Computed properties of Ba2Ag2BiAs (P-3m1)

This crystal was built from SrAgAs (P63/mmc) by replacing Sr by Ba, then making a 2 + 2 superlattice of As and Bi (0001) planes.

The DFT code relaxed the cell in PBEsol, with the DFT code's soft PAW datasets, plane waves to 420 eV, Gaussian smearing of 0.1 eV. A copy was also relaxed with the machine-learned potential PET-MAD-S 1.6.

Computing times, on virtual CPUs of a shared Intel Xeon (Granite Rapids) server
Method | k-points | One run
PBEsol | 6×6×1 | 20 s on 1 CPU
PET-MAD-S 1.6 | n/a | under 1 s on 1 CPU
One run is the wall time to compute the 12-atom cell from scratch, at fixed geometry with those k-points, plus any analysis of its bands, orbitals and charges, which differs between methods.

{"space_group": "P-3m1 (No. 164)", "abc_angstrom": [4.759, 4.759, 17.998], "angles": [90, 90, 120], "sites": [["Bi", "2d", 0.6667, 0.3333, 0.3694], ["As", "2d", 0.3333, 0.6667, 0.1192], ["Ba", "2c", 0, 0, 0.2366], ["Ba", "1a", 0, 0, 0], ["Ba", "1b", 0, 0, 0.5], ["Ag", "2d", 0.3333, 0.6667, 0.3688], ["Ag", "2d", 0.6667, 0.3333, 0.1187]]}

Property | Method and value
Formation energy (eV/atom) | PBEsol gives −0.711, PET-MAD-S 1.6 gives −0.860
Volume per atom (Å³) | PBEsol gives 29.41, PET-MAD-S 1.6 gives 30.58
Bulk modulus (GPa) | PBEsol gives 45, PET-MAD-S 1.6 gives 41
Shear modulus (GPa) | PBEsol gives 26, PET-MAD-S 1.6 gives 26
Debye temperature from elasticity (K) | PBEsol gives 204, PET-MAD-S 1.6 gives 204

It has no band gap in PBEsol.

At 0 K, PBEsol finds no imaginary vibration at the zone centre.